Relaxed structures: SnO2

Shear strain was applied to SnO2 between [100] and [001]. The strain is the decrease of the right angle between them, in hundredths of a radian. Only the atoms relaxed in the strained cells.

SnO2 (P42/mnm), +1.12% shear strain between [100] and [001], relaxed in PBEsol (VASP):
{"group": "P2_1/c", "cell": {"a": 3.217, "b": 4.773, "c": 5.726, "beta": 123.53}, "sites": [["O", "4e", 0.1924, 0.6937, 0.1938], ["Sn", "2d", 0.5, 0, 0.5]]}

SnO2 (P42/mnm), +2.25% shear strain between [100] and [001], relaxed in PBEsol (VASP):
{"group": "P2_1/c", "cell": {"a": 3.217, "b": 4.773, "c": 5.696, "beta": 123.09}, "sites": [["O", "4e", 0.1912, 0.6935, 0.1941], ["Sn", "2d", 0.5, 0, 0.5]]}

SnO2 (P42/mnm), +3.38% shear strain between [100] and [001], relaxed in PBEsol (VASP):
{"group": "P2_1/c", "cell": {"a": 3.217, "b": 4.773, "c": 5.666, "beta": 122.64}, "sites": [["O", "4e", 0.19, 0.6932, 0.1944], ["Sn", "2d", 0.5, 0, 0.5]]}
